Relaxed structures: FePtPdMn

In FePtPdMn, every Pt atom was replaced by Co, Rh, Ir or Au. Each began in the structure of FePtPdMn, and the atoms and the lattice relaxed within its symmetry.

FePtPdMn (I-4m2), spin-polarized, relaxed in PBEsol (Quantum ESPRESSO):
{"group": "I-4m2", "cell": {"a": 3.866, "c": 7.256}, "sites": [["Fe", "2a", 0, 0, 0], ["Mn", "2b", 0, 0, 0.5], ["Pd", "2d", 0, 0.5, 0.75], ["Pt", "2c", 0, 0.5, 0.25]]}

FeCoPdMn (I-4m2), held on the lattice of FePtPdMn, spin-polarized, relaxed in PBEsol (Quantum ESPRESSO):
{"group": "I-4m2", "cell": {"a": 3.866, "c": 7.256}, "sites": [["Co", "2c", 0, 0.5, 0.25], ["Fe", "2a", 0, 0, 0], ["Mn", "2b", 0, 0, 0.5], ["Pd", "2d", 0, 0.5, 0.75]]}
